Relaxed structures: Sc3AsTe3

Films of Sc3AsTe3 with (010) faces were cut to different thicknesses. Each has the bulk's composition, and bare surfaces. Indices refer to the conventional cell of the ordered crystal (P21/m). The in-plane lattice was held at the bulk's, and all atoms relaxed.

Sc3AsTe3 (P21/m), relaxed in PBEsol:
{"group": "P2_1/m", "cell": {"a": 8.061, "b": 3.946, "c": 11.231, "beta": 90.37}, "sites": [["As", "2e", 0.1213, 0.75, 0.8779], ["Sc", "2e", 0.1103, 0.75, 0.1199], ["Sc", "2e", 0.1255, 0.75, 0.632], ["Sc", "2e", 0.3538, 0.25, 0.8726], ["Te", "2e", 0.1374, 0.75, 0.3739], ["Te", "2e", 0.3765, 0.25, 0.1312], ["Te", "2e", 0.3798, 0.25, 0.6242]]}

The (010) surface of Sc3AsTe3 (P21/m), 3.9 Å film, relaxed in r2SCAN:
14
Lattice="11.4537 0.0388 0 -0.0224 8.1996 0 0 0 14.9723" pbc="T T F"
Te 7.548 3.058 5.813
Te 1.173 3.091 5.953
As 1.385 7.181 6.486
Te 7.136 6.966 6.556
Sc 9.996 3.159 7.006
Sc 10.059 7.154 7.068
Sc 4.219 7.006 7.196
Sc 7.212 1.232 7.776
Sc 1.373 1.085 7.904
Sc 1.436 5.079 7.966
Te 4.295 1.272 8.416
As 10.046 1.058 8.486
Te 10.259 5.148 9.02
Te 3.883 5.181 9.159

The (010) surface of Sc3AsTe3 (P21/m), 3.9 Å film, relaxed in PBEsol:
14
Lattice="11.231 -0.0022 0 -0.0508 8.0611 0 0 0 14.9723" pbc="T T F"
Te 7.345 2.999 5.848
Te 1.21 3.037 5.985
As 1.336 7.058 6.488
Te 6.961 6.795 6.564
Sc 9.806 3.068 6.967
Sc 9.832 6.992 7.023
Sc 4.1 6.878 7.158
Sc 7.08 1.181 7.814
Sc 1.348 1.067 7.949
Sc 1.374 4.991 8.005
Te 4.219 1.264 8.408
As 9.844 1.001 8.484
Te 9.971 5.021 8.988
Te 3.836 5.06 9.124

The (010) surface of Sc3AsTe3 (P21/m), 7.9 Å film, relaxed in r2SCAN:
28
Lattice="11.4537 0.0388 0 -0.0224 8.1996 0 0 0 18.9169" pbc="T T F"
Te 8.662 1.454 5.2
Te 1.382 3.102 6.335
Te 6.916 6.676 6.443
As 1.421 7.182 6.448
Sc 10.146 7.555 6.556
Sc 10.156 2.926 6.899
Sc 4.14 6.978 6.877
Sc 7.294 0.742 8.137
Sc 1.444 0.928 8.278
Sc 1.392 5.265 8.29
Te 4.355 1.101 8.386
Te 9.936 5.29 8.422
As 10.132 0.96 8.628
Te 4.166 5.188 9.001
Te 7.265 3.05 9.916
As 1.299 7.278 10.289
Te 1.496 2.948 10.494
Te 7.077 7.138 10.531
Sc 10.04 2.973 10.627
Sc 9.987 7.311 10.639
Sc 4.137 7.496 10.78
Sc 7.291 1.26 12.04
Sc 1.275 5.312 12.018
Sc 1.285 0.683 12.361
As 10.011 1.056 12.469
Te 4.516 1.562 12.474
Te 10.05 5.137 12.582
Te 2.769 6.784 13.717

The (010) surface of Sc3AsTe3 (P21/m), 7.9 Å film, relaxed in PBEsol:
28
Lattice="11.231 -0.0022 0 -0.0508 8.0611 0 0 0 18.9169" pbc="T T F"
Te 8.31 1.338 5.322
Te 1.228 3.05 6.317
As 1.349 7.017 6.452
Te 6.789 6.395 6.589
Sc 9.859 7.356 6.62
Sc 4.014 6.808 6.919
Sc 9.809 2.839 6.985
Sc 7.132 0.667 8.183
Sc 1.382 0.916 8.244
Te 4.265 1.108 8.34
Sc 1.322 5.141 8.309
Te 9.693 5.173 8.528
As 9.911 0.887 8.68
Te 4.09 5.058 9.069
Te 7.09 3.001 9.848
As 1.269 7.172 10.237
Te 1.488 2.886 10.389
Sc 9.858 2.917 10.608
Te 6.915 6.951 10.577
Sc 9.798 7.143 10.672
Sc 4.048 7.392 10.734
Sc 1.372 5.22 11.932
Sc 7.166 1.251 11.998
Sc 1.321 0.703 12.297
Te 4.391 1.664 12.328
As 9.831 1.042 12.465
Te 9.952 5.009 12.6
Te 2.871 6.721 13.595

The (010) surface of Sc3AsTe3 (P21/m), 9.9 Å film, relaxed in r2SCAN:
35
Lattice="11.4537 0.0388 0 -0.0224 8.1996 0 0 0 20.8892" pbc="T T F"
Te 9.658 1.433 4.449
Te 6.825 7.477 6.202
Te 1.44 3.189 6.393
Sc 9.984 7.704 6.387
As 1.253 7.35 6.478
Sc 10.218 2.999 6.563
Sc 3.969 7.303 6.668
Te 9.72 5.288 8.287
Sc 1.257 5.384 8.308
Sc 1.254 1.015 8.393
Te 4.116 5.192 8.424
Sc 7.027 0.887 8.511
As 9.846 1.142 8.492
Te 4.141 1.211 8.483
Te 6.97 3.031 10.445
Sc 9.779 3.065 10.445
Te 1.212 3.191 10.445
Te 7 7.055 10.445
Sc 3.951 7.184 10.445
As 1.168 7.285 10.445
Sc 9.948 7.367 10.445
Sc 7.027 0.887 12.378
As 9.846 1.142 12.397
Te 4.141 1.211 12.406
Sc 1.254 1.015 12.497
Te 4.116 5.192 12.465
Te 9.72 5.288 12.603
Sc 1.257 5.384 12.582
Sc 3.969 7.303 14.221
Sc 10.218 2.999 14.326
As 1.253 7.35 14.412
Te 1.44 3.189 14.496
Sc 9.984 7.704 14.502
Te 6.825 7.477 14.688
Te 9.658 1.433 16.441

The (010) surface of Sc3AsTe3 (P21/m), 9.9 Å film, relaxed in PBEsol:
35
Lattice="11.231 -0.0022 0 -0.0508 8.0611 0 0 0 20.8892" pbc="T T F"
Te 9.405 1.342 4.532
Te 6.701 7.252 6.295
Te 1.419 3.134 6.432
As 1.208 7.224 6.503
Sc 9.747 7.505 6.471
Sc 9.991 2.92 6.622
Sc 3.869 7.168 6.728
Te 9.473 5.159 8.34
Sc 1.223 1.003 8.433
Sc 1.198 5.297 8.353
As 9.659 1.096 8.53
Te 4.073 1.24 8.501
Te 4.036 5.069 8.48
Sc 6.908 0.863 8.553
Te 6.804 3 10.445
Sc 9.612 3.005 10.445
Te 1.254 3.147 10.445
Te 6.816 6.872 10.445
Sc 3.857 7.089 10.445
As 1.124 7.162 10.445
Sc 9.705 7.207 10.445
Sc 6.908 0.863 12.336
As 9.659 1.096 12.359
Te 4.073 1.24 12.389
Te 4.036 5.069 12.409
Sc 1.223 1.003 12.457
Te 9.473 5.159 12.549
Sc 1.198 5.297 12.536
Sc 3.869 7.168 14.161
Sc 9.991 2.92 14.267
As 1.208 7.224 14.386
Sc 9.747 7.505 14.418
Te 1.419 3.134 14.457
Te 6.701 7.252 14.594
Te 9.405 1.342 16.358
